Ti5NbO10 (Amm2)

Ti5NbO10 was built from Ti5VO10 (Amm2; itself made from Ti3O5 by substitution) by replacing V by Nb.

Structure relaxed by PBEsol in a DFT program. Relaxed separately: the machine-learned potential MACE-MPA-0.

Computing times, on virtual CPUs of a shared Intel Xeon (Granite Rapids) server
Method | k-points | One run
PBEsol | 3×9×9 | 95 s on 2 CPUs
r2SCAN | 3×9×9 | 2 min on 1 CPU
MACE-MPA-0 | n/a | under 1 s on 1 CPU
One run is the wall time to compute the 16-atom cell from scratch, at fixed geometry with those k-points, plus any analysis of its bands, orbitals and charges, which differs between methods.

A machine-learned potential finds that this structure, once disturbed, distorts and gains at least 10 meV per atom. The density of states is a broadened average over interpolated bands, and can be 20% or more from the value at the Fermi level itself.

Formation energy (eV/atom): PBEsol gives −2.903
Volume per atom (Å³): PBEsol gives 11.53, MACE-MPA-0 gives 11.98
Bulk modulus (GPa): MACE-MPA-0 gives 141
Density of states within 0.4 eV of E_F (states/eV per atom): PBEsol gives 0.55

It has no band gap in PBEsol, and the states at the Fermi level are mainly Ti d.

At 0 K, MACE-MPA-0 finds it unstable, with imaginary vibration in a supercell of 64 atoms (down to 53i cm⁻¹).

The crystal is orthorhombic (Amm2). Its primitive cell in POSCAR format:
Ti5NbO10
1.0
-9.9527 0 0
0 -1.8951 4.8891
0 1.8951 4.8891
O Ti Nb
10 5 1
Direct
0.5 0.2563 0.2563
0 0.7443 0.7443
0.3783 0.5455 0.5455
0.126 0.4585 0.4585
0.874 0.4585 0.4585
0.6217 0.5455 0.5455
0.819 0.1736 0.1736
0.6794 0.8219 0.8219
0.3206 0.8219 0.8219
0.181 0.1736 0.1736
0.5 0.6968 0.6968
0.2096 0.6336 0.6336
0.3002 0.365 0.365
0.6998 0.365 0.365
0.7904 0.6336 0.6336
0 0.3064 0.3064